Crystal record: Nb2IrRh (P4/mmm)

Nb2IrRh was modelled from Nb2IrPd (P4/mmm) by replacing Pd by Rh.

The geometry is from r2SCAN (our DFT code, 500 eV cutoff) under symmetry constraints. Values from PBEsol (our DFT code) follow a separate relaxation.

Computing times, on virtual CPUs of a shared AMD EPYC server
Method | k-points | One run
r2SCAN (our DFT code) | 13×13×5 | 24 s on 1 CPU
PBEsol (our DFT code) | 13×13×5 | 20 s on 1 CPU
MS2 (VASP) | 13×13×5 | not given
HSE06 (our DFT code) | 11×11×4 | 28 s on 4 CPUs
RPA@r2SCAN (VASP) | n/a | not given
One run is the wall time to compute the 4-atom cell from scratch, at fixed geometry with those k-points, plus any analysis of its bands, orbitals and charges, which differs between methods. The RPA's time for a cell covers about twenty starts of its program, on the primitive cell and several k-meshes, which count as one run.

The plasma energy is the unscreened one, from the bands' slopes on the Fermi surface, which was sampled on a fine grid of its own, and not on the k-mesh. It is not the plasmon's energy, which is shifted by transitions between bands. Among metals that have been measured, Drude fits to optical data mostly come within 10% of such values for simple and noble metals. They are up to about 40% lower for transition metals and their compounds, and lower still for strongly correlated ones. The mean over directions is a root mean square. Spin-orbit coupling can matter with Ir: in tests on metals with 5d elements, it lowered the plasma energy by 5% typically and 17% at most. The product ρλ of resistivity and mean free path follows from the Fermi surface alone, which was sampled on a fine grid of its own, and not on the k-mesh. It assumes one mean free path λ for all electrons, and gives neither ρ nor λ by itself. The smaller it is, the less resistivity a thin film's or wire's surfaces add. As a guide to real films it is rough: among metals that have been measured, fits to resistivity against thickness match it for some, and are larger for most, at times tenfold. The mean over directions is a harmonic one, and can be far from the value in any one direction: here the values in the basal plane and along c differ by a factor of up to 1.5. Spin-orbit coupling can matter with Ir: in tests on W and Pt, it raised ρλ by 10 to 25%.

The crystal is tetragonal (P4/mmm). Its primitive cell in JSON:
{"lattice_angstrom": [[2.8556, 0.0, 0.0], [0.0, 2.8556, 0.0], [0.0, 0.0, 7.7216]], "species": ["Nb", "Nb", "Rh", "Ir"], "fractional": [[0.0, 0.0, 0.2495], [0.0, 0.0, 0.7505], [0.5, 0.5, 0.5], [0.5, 0.5, 0.0]]}

At 0 K, PBEsol in the program GPAW finds no imaginary vibration at the zone centre. The RPA's numerical error is about 5 meV per atom in a crystal with a clear gap and 15 in one without, or at times three times that, so it doesn't resolve smaller differences. In RPA@r2SCAN (VASP), at the r2SCAN geometry, this crystal's formation energy from the elements is −0.504 eV/atom.

Formation energy (eV/atom): r2SCAN gives −0.524, PBEsol gives −0.483
Volume per atom (Å³): r2SCAN gives 15.74, PBEsol gives 15.45
Drude plasma energy (mean over directions), in eV: r2SCAN gives 7.12, PBEsol gives 7.17
Resistivity times mean free path, ρλ (mean over directions), in 10⁻¹⁶ Ω m²: r2SCAN gives 6.53, PBEsol gives 6.33

It has no band gap in r2SCAN. It has none in HSE06 either.